Relaxed structures: Pd2InS3

In Pd2InS3, one S atom in 18 was replaced by C or P. All runs used one cell of 36 atoms, in which the atoms and the lattice relaxed.

Pd2InS3 (P-3m1), relaxed in r2SCAN:
{"group": "P-3m1", "cell": {"a": 7.187, "c": 5.1}, "sites": [["In", "2d", "1/3", "2/3", 0.3896], ["Pd", "1a", 0, 0, 0], ["Pd", "3e", 0, 0.5, 0], ["S", "6i", 0.1739, 0.3478, 0.7613]]}

Pd2InS3 (P-3m1), relaxed in PBEsol:
{"group": "P-3m1", "cell": {"a": 7.115, "c": 5.025}, "sites": [["In", "2d", "1/3", "2/3", 0.3837], ["Pd", "1a", 0, 0, 0], ["Pd", "3e", 0, 0.5, 0], ["S", "6i", 0.1725, 0.3449, 0.7596]]}

Pd2InS3 (P-3m1), relaxed in HSEsol:
{"group": "P-3m1", "cell": {"a": 7.08, "c": 5.044}, "sites": [["In", "2d", "1/3", "2/3", 0.3915], ["Pd", "1a", 0, 0, 0], ["Pd", "3e", 0, 0.5, 0], ["S", "6i", 0.1733, 0.3465, 0.7619]]}

Pd2InS3 (P-3m1), relaxed in HSE06:
{"group": "P-3m1", "cell": {"a": 7.158, "c": 5.173}, "sites": [["In", "2d", "1/3", "2/3", 0.3989], ["Pd", "1a", 0, 0, 0], ["Pd", "3e", 0, 0.5, 0], ["S", "6i", 0.1734, 0.3469, 0.769]]}

C substituting for S in Pd2InS3 (P-3m1), 1 in 18, relaxed in r2SCAN:
36
Lattice="-3.5881 6.2308 -5.0989 -7.1021 0.0477 5.105 3.4969 6.1681 5.0866" pbc="T T T"
S -3.507 4.115 -1.274
S -5.405 7.367 -1.249
C -1.695 7.307 -0.865
Pd -3.38 6.347 -0.109
Pd -1.771 3.125 -0.014
Pd -5.316 3.185 -0.031
Pd -7.103 6.274 -0.011
Pd -0.145 6.277 0.014
Pd -1.803 9.176 -0.017
S -1.937 11.372 1.148
S -0.03 2.118 1.24
S -8.812 5.176 1.221
S -5.379 5.207 1.182
S -3.646 8.378 1.222
S -1.763 5.11 1.27
In -3.537 2.104 1.97
In -0.06 8.276 1.984
In -7.726 7.992 2.274
In 0.019 4.123 3.139
In -7.053 4.233 3.112
In -3.6 10.391 3.07
S -5.508 7.321 3.839
S 1.645 7.289 3.808
S -7.154 10.222 3.807
S -5.257 1.087 3.878
S -3.598 4.059 3.88
S -1.782 7.315 3.85
Pd -5.34 3.099 5.118
Pd -1.796 3.132 5.073
Pd -3.636 6.232 5.072
Pd -0.061 6.229 5.054
Pd -5.386 9.324 5.069
S -5.419 5.13 6.318
S -1.749 5.145 6.29
S -3.592 8.399 6.295
Pd -3.607 6.174 10.14

C substituting for S in Pd2InS3 (P-3m1), 1 in 18, relaxed in PBEsol:
36
Lattice="-3.5556 6.1561 -5.0283 -7.0253 0.0408 5.0177 3.4851 6.1152 5.0279" pbc="T T T"
S -3.468 4.092 -1.263
S -5.321 7.271 -1.241
C -1.679 7.222 -0.849
Pd -3.365 6.261 -0.097
Pd -5.258 3.146 -0.039
Pd -1.747 3.093 -0.018
Pd -7.025 6.208 -0.022
Pd -0.121 6.207 0.015
Pd -1.771 9.087 -0.012
S -1.893 11.241 1.147
S -0.029 2.077 1.224
S -8.74 5.118 1.186
S -5.304 5.159 1.16
S -3.595 8.271 1.214
S -1.746 5.07 1.253
In -3.498 2.082 1.908
In -0.024 8.197 1.941
In -7.641 7.893 2.213
In 0.026 4.068 3.132
In -6.977 4.187 3.087
In -3.55 10.286 3.062
S -7.062 10.133 3.733
S -5.203 1.07 3.795
S -3.544 4.034 3.815
S -5.414 7.234 3.761
S -1.752 7.236 3.792
S 1.671 7.207 3.77
Pd -5.272 3.063 5.034
Pd -1.78 3.088 5.018
Pd -3.578 6.171 4.997
Pd -0.043 6.165 4.992
Pd -5.309 9.226 4.989
S -5.347 5.084 6.224
S -1.735 5.097 6.212
S -3.534 8.3 6.211
Pd -3.54 6.116 9.994

P substituting for S in Pd2InS3 (P-3m1), 1 in 18, relaxed in r2SCAN:
36
Lattice="-3.5982 6.2083 -5.1046 -7.1683 0.0034 5.0889 3.6022 6.222 5.1185" pbc="T T T"
S -3.591 4.051 -1.244
S -5.46 7.308 -1.223
P -1.716 7.293 -1.129
Pd -5.388 3.111 -0.012
Pd -1.802 3.105 -0.02
Pd -7.175 6.211 -0.01
Pd -3.553 6.231 -0.045
Pd -1.784 9.325 0.021
S -0.012 2.148 1.203
S -8.889 5.137 1.223
S -5.467 5.131 1.218
S -1.726 5.134 1.197
S -3.592 8.364 1.198
S -1.884 11.434 1.261
In -3.578 2.073 1.971
In -7.218 8.275 1.987
In -0.013 8.271 1.977
In 0.053 4.135 3.128
In -7.161 4.179 3.108
In -3.572 10.368 3.108
S -5.298 1.062 3.863
S -3.586 4.044 3.873
S -5.441 7.304 3.898
S -1.726 7.309 3.88
S 1.71 7.305 3.873
S -7.143 10.269 3.906
Pd -5.374 3.091 5.083
Pd -1.794 3.111 5.101
Pd -7.158 6.214 5.105
Pd -3.586 6.216 5.104
Pd -0.005 6.233 5.1
Pd 3.592 6.217 5.112
Pd -5.354 9.33 5.124
S -1.717 5.141 6.311
S -3.564 8.388 6.346
S -5.386 5.08 6.357

P substituting for S in Pd2InS3 (P-3m1), 1 in 18, relaxed in PBEsol:
36
Lattice="-3.5621 6.1433 -5.0273 -7.102 -0.0025 5.0087 3.5773 6.1646 5.0426" pbc="T T T"
S -3.555 4.023 -1.228
S -5.394 7.219 -1.215
P -1.706 7.212 -1.139
Pd -1.778 3.075 -0.014
Pd -7.11 6.145 -0.014
Pd -3.531 6.157 -0.041
Pd -1.757 9.239 0.019
S -0.004 2.117 1.203
S -8.825 5.089 1.203
S -5.406 5.08 1.206
S -1.716 5.098 1.184
S -3.544 8.26 1.178
S -1.838 11.317 1.254
In -3.546 2.053 1.911
In -7.146 8.183 1.93
In 0.001 8.189 1.922
In -7.096 4.131 3.087
In 0.047 4.094 3.11
In -3.534 10.255 3.09
S -5.263 1.05 3.795
S -3.548 4.024 3.811
S -5.37 7.219 3.822
S -1.707 7.223 3.815
S 1.727 7.225 3.821
S -7.071 10.179 3.828
Pd -5.323 3.066 5.007
Pd -1.775 3.076 5.025
Pd -7.079 6.146 5.025
Pd -3.542 6.154 5.026
Pd 0.009 6.166 5.027
Pd 3.57 6.163 5.038
Pd -5.299 9.234 5.038
Pd -1.76 9.237 5.028
S -1.703 5.094 6.227
S -5.322 5.045 6.271
S -3.526 8.283 6.251

P substituting for S in Pd2InS3 (P-3m1), 1 in 18, relaxed in HSEsol:
36
Lattice="-3.5457 6.1171 -5.047 -7.0662 0.0029 5.0327 3.5487 6.1281 5.0584" pbc="T T T"
S -3.551 4.007 -1.229
S -5.373 7.182 -1.205
P -1.688 7.187 -1.113
Pd -5.315 3.07 -0.004
Pd -1.786 3.063 -0.032
Pd -7.068 6.11 0.003
Pd -3.511 6.134 -0.036
Pd -1.753 9.203 0.027
S -0.024 2.103 1.17
S -8.754 5.063 1.239
S -5.377 5.057 1.22
S -1.71 5.066 1.17
S -3.535 8.231 1.169
S -1.856 11.291 1.227
In -3.532 2.034 1.952
In -0.021 8.148 1.953
In -7.115 8.154 1.972
In -7.059 4.121 3.072
In 0.055 4.065 3.085
In -3.524 10.215 3.064
S -5.229 1.018 3.829
S -3.537 3.972 3.817
S -1.727 7.208 3.832
S 1.67 7.205 3.803
S -5.345 7.196 3.872
S -7.026 10.131 3.879
Pd -5.298 3.031 5.018
Pd -1.769 3.057 5.034
Pd -3.536 6.119 5.044
Pd 3.536 6.126 5.049
Pd -0.018 6.152 5.027
Pd -7.042 6.114 5.055
Pd -5.267 9.196 5.084
S -1.708 5.068 6.219
S -5.293 4.992 6.279
S -3.506 8.261 6.297
